Computed properties of Li2FeP2Se6 (P312)

Li2FeP2Se6 was built from Li2FeP2S6 (P312) by replacing S by Se.

VASP relaxed the cell in PBEsol, with PBE PAW potentials (Li_sv, P, Fe, Se), a 520 eV cutoff, Gaussian smearing of 0.1 eV. A copy was also relaxed with the machine-learned potential PET-OMat-S.

Computing times, on virtual CPUs of a shared server
Method | k-points | One run
PBEsol (VASP) | 6×6×5 | 2.3 min on 6 CPUs
r2SCAN+rVV10 (VASP) | 6×6×5 | 4 min on 8 CPUs
PET-OMat-S | n/a | under 1 s on 1 CPU
One run is the wall time to compute the 11-atom cell from scratch, at fixed geometry with those k-points, plus any analysis of its bands, orbitals and charges, which differs between methods.

The formation energy's elemental references include orthorhombic P. The spins were started parallel, and another order may lie lower.

The crystal is trigonal (P312). Its primitive cell in extended XYZ format, in Å:
11
Lattice="3.1401 -5.4388 0 3.1401 5.4388 0 0 0 6.6978" pbc="T T T"
Li 3.14 1.813 0
Li 3.14 1.813 3.349
P 3.14 -1.813 4.466
P 3.14 -1.813 2.231
Se 0.991 -1.694 4.992
Se 4.317 -0.011 4.992
Se 4.112 -3.733 4.992
Se 5.289 -1.694 1.706
Se 2.168 -3.733 1.706
Se 1.963 -0.011 1.706
Fe 0 0 3.349

Li has 6 Se at 2.72 to 2.76 Å; Fe has 6 Se at 2.56 Å.

Property | PBEsol | PET-OMat-S
Formation energy (eV/atom) | −0.424 | −0.439
Spin moment per atom (μB) | 0.36 | n/a
Volume per atom (Å³) | 20.80 | 22.25
Bulk modulus (GPa) | n/a | 33

It has no band gap in PBEsol.

At 0 K, PET-OMat-S finds no imaginary vibration at the zone centre.